Computed properties of Y2Zr2ZnCd3 (I4mm)

This crystal was derived from YZrZn2 (P4/mmm) by replacing 75% of the Zn by Cd in an ordered pattern.

How was it computed?
r2SCAN: meta-GGA DFT, gave the structure
PBEsol: plane-wave DFT, relaxed for itself
PET-MAD-S 1.6: machine-learned potential, relaxed for itself

Computing times, on virtual CPUs of a shared AMD EPYC server
Method | k-points | One run
r2SCAN | 8×8×8 | 1.8 min on 1 CPU
PBEsol | 8×8×8 | 60 s on 1 CPU
PET-MAD-S 1.6 | n/a | under 1 s on 1 CPU
One run is the wall time to compute the 8-atom cell from scratch, at fixed geometry with those k-points, plus any analysis of its bands, orbitals and charges, which differs between methods.

The density of states is a broadened average over interpolated bands, and can be 20% or more from the value at the Fermi level itself.

Where are the atoms?
The crystal is tetragonal, I4mm (No. 107), with a = 5.023 Å, c = 14.494 Å. Its sites are Cd 2a (0, 0, 0.1338), 2a (0, 0, 0.6345), 2a (0, 0, 0.3673); Zn 2a (0, 0, 0.8622); Y 4b (0, 1/2, 0.4967); Zr 4b (0, 1/2, 0.2543).

What does the calculation predict?
Property | r2SCAN | PBEsol | PET-MAD-S 1.6
Formation energy (eV/atom) | −0.237 | −0.219 | −0.222
Volume per atom (Å³) | 22.86 | 22.09 | 22.90
Bulk modulus (GPa) | n/a | 83 | 72
Density of states within 0.4 eV of E_F (states/eV per atom) | 0.80 | 0.89 | n/a
Shear modulus (GPa) | n/a | 29 | 19
Debye temperature from elasticity (K) | n/a | 239 | 197

It has no band gap in r2SCAN, and the states at the Fermi level are mainly Zr d and Y d.

What is known of its stability?
At 0 K, r2SCAN finds no imaginary vibration at the zone centre. Its r2SCAN energy of mixing from YZrZn2 and YZrCd2 in the P4/mmm structure is +15 meV/atom.